Orthorhombic Na3CoNiO4 from first principles

The starting structure is that of K3Ni2O4 (Cmcm), with the Ni on one of its sites replaced by Co, and K replaced by Na.

VASP relaxed the atoms and the lattice in PBE+U, with PBE PAW potentials (O, Na_pv, Co, Ni_pv), a 520 eV cutoff, Gaussian smearing of 0.05 eV, U = 3.32 eV on Co d, U = 6.2 eV on Ni d and 5×5×2 k-points along the computed cell's own vectors. r2SCAN was run once at that geometry, with no U, from the same starting spins. The spins are collinear and spin–orbit coupling is left out, so no moment has an orbital part. An atom's moment is the part within a sphere round it, so the atoms' moments needn't add up to the cell's. In a test, such moments on V to Ni lay typically 0.2 to 0.4 μB from measured ordered moments. In a test, a search of spin orders like the one below ended with antiparallel spins for three in four known antiferromagnets, and with parallel ones for seven in eight ferromagnets.

Computing times, on virtual CPUs of a shared Intel Xeon server
Method | k-points | Work | Runs | Total CPU time
PBE+U (VASP) | 5×5×2 | 1 cell of 18 atoms, relaxed | 8 | 3.3 h
r2SCAN (VASP) | 5×5×2 | 1 cell of 18 atoms, fixed geometry | 1 | 4.2 h
A total includes any relaxation, mostly from another method's geometry, and further runs for band edges, spin states, other properties or references, whose cells and meshes can differ.

The PBE+U formation energy is against the pure elements, each relaxed by the same method but with no U on Co or Ni. It includes the fitted corrections of Wang et al. (2021) that the Materials Project uses: −0.687 eV for each O, −1.638 eV for each Co and −2.541 eV for each Ni. In a test on known compounds, such values lay typically 0.05 eV per atom from measured enthalpies, and over 0.18 in one case of ten. It doesn't show whether the crystal is stable against other compounds.

The crystal is orthorhombic (Cmcm). Its 18-atom cell in extended XYZ format, in Å:
18
Lattice="2.8566 -3.9864 0 2.8566 3.9864 0 0 0 10.5203" pbc="T T T"
O 1.611 -0.618 6.53
O 1.611 -0.618 9.251
O 4.103 -0.618 6.53
O 1.611 0.618 1.27
O 4.103 0.618 3.99
O 4.103 -0.618 9.251
O 1.611 0.618 3.99
O 4.103 0.618 1.27
Na 2.857 -2.525 2.63
Na 2.857 2.525 7.89
Na 2.857 -2.803 5.924
Na 2.857 2.803 0.664
Na 2.857 2.803 4.596
Na 2.857 -2.803 9.857
Co 2.857 -0.568 7.89
Co 2.857 0.568 2.63
Ni 2.857 0 5.26
Ni 2.857 0 0

Spin moments in μB, in the same order of atoms:
PBE+U: 0.04 0.04 0.04 0.04 0.04 0.04 0.04 0.04 0.00 0.00 0.00 0.00 0.00 0.00 1.79 1.79 0.02 0.02
r2SCAN: 0.07 0.07 0.07 0.07 0.07 0.07 0.07 0.07 0.00 0.00 0.00 0.00 0.00 0.00 1.62 1.62 0.09 0.09

Property | Method and value
Net spin moment of the 18-atom cell | PBE+U gives 4.00 μB, r2SCAN gives 4.00 μB
Formation energy | PBE+U gives −1.447 eV/atom
Volume | PBE+U gives 13.31 Å³ per atom

In PBE+U the state given has parallel spins, and a gap at the computed k-points. Its spins started with sizes of 4 μB on Co and 3 μB on Ni. The crystal was first relaxed from a start with parallel spins, and one other pattern of signs was then tried at that geometry. The first state is the one given. The other had antiparallel spins that cancel, and lay 889 meV per atom of Co above it. An order that wasn't tried may lie lower. The relaxation kept the symmetry of the atoms and their starting spins. Any distortions of under 0.02 Å were then averaged out.